Relaxed structures: In2Ga2SSe3

The amount of As in In2Ga2SSe3 was varied, by putting it in place of one Se atom (site 3 of 3) in cells of 32 and 16 atoms. In each cell the atoms and the lattice relaxed.

As substituting for Se (site 3 of 3) in In2Ga2SSe3 (P3m1), 8.33% As, spin-polarized, relaxed in PBE+D3(BJ) (VASP):
{"group": "P3m1", "cell": {"a": 7.744, "c": 15.97}, "sites": [["As", "1a", 0, 0, 0.409], ["Ga", "1a", 0, 0, 0.8404], ["Ga", "1b", "1/3", "2/3", 0.3337], ["Ga", "3d", 0.321, 0.1605, 0.3372], ["Ga", "3d", 0.5001, 0.0003, 0.8397], ["In", "1a", 0, 0, 0.676], ["In", "1b", "1/3", "2/3", 0.1697], ["In", "3d", 0.3347, 0.1674, 0.1722], ["In", "3d", 0.5004, 0.0007, 0.6748], ["S", "1b", "1/3", "2/3", 0.8992], ["S", "3d", 0.3335, 0.1668, 0.8997], ["Se", "1a", 0, 0, 0.0866], ["Se", "1b", "1/3", "2/3", 0.5894], ["Se", "3d", 0.3316, 0.1658, 0.5889], ["Se", "3d", 0.5005, 0.001, 0.0847], ["Se", "3d", 0.5006, 0.0012, 0.4015]]}

As substituting for Se (site 3 of 3) in In2Ga2SSe3 (P3m1), 16.7% As, relaxed in PBE+D3(BJ) (VASP):
16
Lattice="3.8832 0 0 -1.9416 3.3629 0 0 0 31.8746" pbc="T T T"
Se 1.942 1.121 1.507
In 0 2.242 2.88
Ga 0 2.242 5.536
As 1.942 1.121 6.38
Se 0 2.242 9.231
In 1.942 1.121 10.615
Ga 1.942 1.121 13.247
S 0 2.242 14.206
Se 1.942 1.121 17.223
In 0 2.242 18.59
Ga 0 2.242 21.212
Se 1.942 1.121 22.348
Se 0 2.242 25.425
In 1.942 1.121 26.795
Ga 1.942 1.121 29.424
S 0 2.242 30.376
